Relaxed structures: TaWAl10

A uniaxial stress strained TaWAl10 along [11-20]. Positive strain is tensile. The atoms and the rest of the lattice relaxed, so that the only stress is the imposed one.

TaWAl10 (P312), -2.4% uniaxial strain along [11-20], relaxed in r2SCAN (VASP):
{"group": "C2", "cell": {"a": 4.789, "b": 8.562, "c": 8.937, "beta": 90.1}, "sites": [["Al", "2a", 0, 0.6665, 0], ["Al", "2a", 0, 0.9993, 0], ["Al", "2b", 0, 0.0001, 0.5], ["Al", "2b", 0, 0.3346, 0.5], ["Al", "4c", 0.1559, 0.1687, 0.7501], ["Al", "4c", 0.1604, 0.4975, 0.7517], ["Al", "4c", 0.1637, 0.8335, 0.7527], ["Ta", "2b", 0, 0.6673, 0.5], ["W", "2a", 0, 0.3327, 0]]}

TaWAl10 (P312), -2.4% uniaxial strain along [11-20], relaxed in PBE (VASP):
{"group": "C2", "cell": {"a": 4.833, "b": 8.637, "c": 9.008, "beta": 90.09}, "sites": [["Al", "2a", 0, 0.6666, 0], ["Al", "2a", 0, 0.9991, 0], ["Al", "2b", 0, 0.0003, 0.5], ["Al", "2b", 0, 0.3345, 0.5], ["Al", "4c", 0.158, 0.1692, 0.7504], ["Al", "4c", 0.1604, 0.4977, 0.7518], ["Al", "4c", 0.1651, 0.8329, 0.7526], ["Ta", "2b", 0, 0.6673, 0.5], ["W", "2a", 0, 0.3326, 0]]}

TaWAl10 (P312), -1.2% uniaxial strain along [11-20], relaxed in r2SCAN (VASP):
{"group": "C2", "cell": {"a": 4.848, "b": 8.528, "c": 8.919, "beta": 90.04}, "sites": [["Al", "2a", 0, 0.6666, 0], ["Al", "2a", 0, 0.9996, 0], ["Al", "2b", 0, 0.0001, 0.5], ["Al", "2b", 0, 0.3339, 0.5], ["Al", "4c", 0.1599, 0.1687, 0.7508], ["Al", "4c", 0.1632, 0.4974, 0.7516], ["Al", "4c", 0.1678, 0.8338, 0.752], ["Ta", "2b", 0, 0.667, 0.5], ["W", "2a", 0, 0.333, 0]]}

TaWAl10 (P312), -1.2% uniaxial strain along [11-20], relaxed in PBE (VASP):
{"group": "C2", "cell": {"a": 4.892, "b": 8.605, "c": 8.989, "beta": 90.04}, "sites": [["Al", "2a", 0, 0.6667, 0], ["Al", "2a", 0, 0.9995, 0], ["Al", "2b", 0, 0.0002, 0.5], ["Al", "2b", 0, 0.3338, 0.5], ["Al", "4c", 0.1614, 0.1692, 0.751], ["Al", "4c", 0.1625, 0.4976, 0.7517], ["Al", "4c", 0.1686, 0.8331, 0.7521], ["Ta", "2b", 0, 0.667, 0.5], ["W", "2a", 0, 0.333, 0]]}

TaWAl10 (P312), +1.2% uniaxial strain along [11-20], relaxed in r2SCAN (VASP):
{"group": "C2", "cell": {"a": 4.966, "b": 8.473, "c": 8.884, "beta": 90.03}, "sites": [["Al", "2a", 0, 0.3333, 0], ["Al", "2a", 0, 0.9996, 0], ["Al", "2b", 0, 0.0002, 0.5], ["Al", "2b", 0, 0.6672, 0.5], ["Al", "4c", 0.1662, 0.8313, 0.2479], ["Al", "4c", 0.1667, 0.5027, 0.2486], ["Al", "4c", 0.1745, 0.1658, 0.249], ["Ta", "2b", 0, 0.3337, 0.5], ["W", "2a", 0, 0.6663, 0]]}

TaWAl10 (P312), +1.2% uniaxial strain along [11-20], relaxed in PBE (VASP):
{"group": "C2", "cell": {"a": 5.011, "b": 8.555, "c": 8.947, "beta": 90.03}, "sites": [["Al", "2a", 0, 0.3334, 0], ["Al", "2a", 0, 0.9995, 0], ["Al", "2b", 0, 0.0003, 0.5], ["Al", "2b", 0, 0.6671, 0.5], ["Al", "4c", 0.1648, 0.5025, 0.2484], ["Al", "4c", 0.1668, 0.8307, 0.2479], ["Al", "4c", 0.1744, 0.1667, 0.2487], ["Ta", "2b", 0, 0.3336, 0.5], ["W", "2a", 0, 0.6664, 0]]}

TaWAl10 (P312), +2.4% uniaxial strain along [11-20], relaxed in r2SCAN (VASP):
{"group": "C2", "cell": {"a": 5.025, "b": 8.451, "c": 8.866, "beta": 90.07}, "sites": [["Al", "2a", 0, 0.3332, 0], ["Al", "2a", 0, 0.9991, 0], ["Al", "2b", 0, 0.0005, 0.5], ["Al", "2b", 0, 0.6677, 0.5], ["Al", "4c", 0.1677, 0.5028, 0.2486], ["Al", "4c", 0.1687, 0.8313, 0.2474], ["Al", "4c", 0.1772, 0.1657, 0.2494], ["Ta", "2b", 0, 0.334, 0.5], ["W", "2a", 0, 0.666, 0]]}

TaWAl10 (P312), +2.4% uniaxial strain along [11-20], relaxed in PBE (VASP):
{"group": "C2", "cell": {"a": 5.071, "b": 8.536, "c": 8.927, "beta": 90.06}, "sites": [["Al", "2a", 0, 0.3334, 0], ["Al", "2a", 0, 0.9991, 0], ["Al", "2b", 0, 0.0005, 0.5], ["Al", "2b", 0, 0.6675, 0.5], ["Al", "4c", 0.1654, 0.5026, 0.2485], ["Al", "4c", 0.1692, 0.8306, 0.2474], ["Al", "4c", 0.1769, 0.1666, 0.2491], ["Ta", "2b", 0, 0.3338, 0.5], ["W", "2a", 0, 0.6661, 0]]}

TaWAl10 (P312), +2.4% uniaxial strain along [11-20], other dimensions held, relaxed in r2SCAN (VASP):
{"group": "C2", "cell": {"a": 5.025, "b": 8.499, "c": 8.901, "beta": 90.0}, "sites": [["Al", "2a", 0, 0.0008, 0], ["Al", "2a", 0, 0.6667, 0], ["Al", "2b", 0, 0.3326, 0.5], ["Al", "2b", 0, 0.9995, 0.5], ["Al", "4c", 0.1667, 0.4972, 0.7515], ["Al", "4c", 0.1678, 0.169, 0.7524], ["Al", "4c", 0.1764, 0.834, 0.7509], ["Ta", "2b", 0, 0.6662, 0.5], ["W", "2a", 0, 0.3339, 0]]}

TaWAl10 (P312), +2.4% uniaxial strain along [11-20], other dimensions held, relaxed in PBE (VASP):
{"group": "C2", "cell": {"a": 5.071, "b": 8.577, "c": 8.97, "beta": 90.0}, "sites": [["Al", "2a", 0, 0.0008, 0], ["Al", "2a", 0, 0.6665, 0], ["Al", "2b", 0, 0.3327, 0.5], ["Al", "2b", 0, 0.9995, 0.5], ["Al", "4c", 0.1646, 0.4975, 0.7516], ["Al", "4c", 0.1685, 0.1696, 0.7525], ["Al", "4c", 0.1763, 0.8331, 0.7511], ["Ta", "2b", 0, 0.6663, 0.5], ["W", "2a", 0, 0.3338, 0]]}
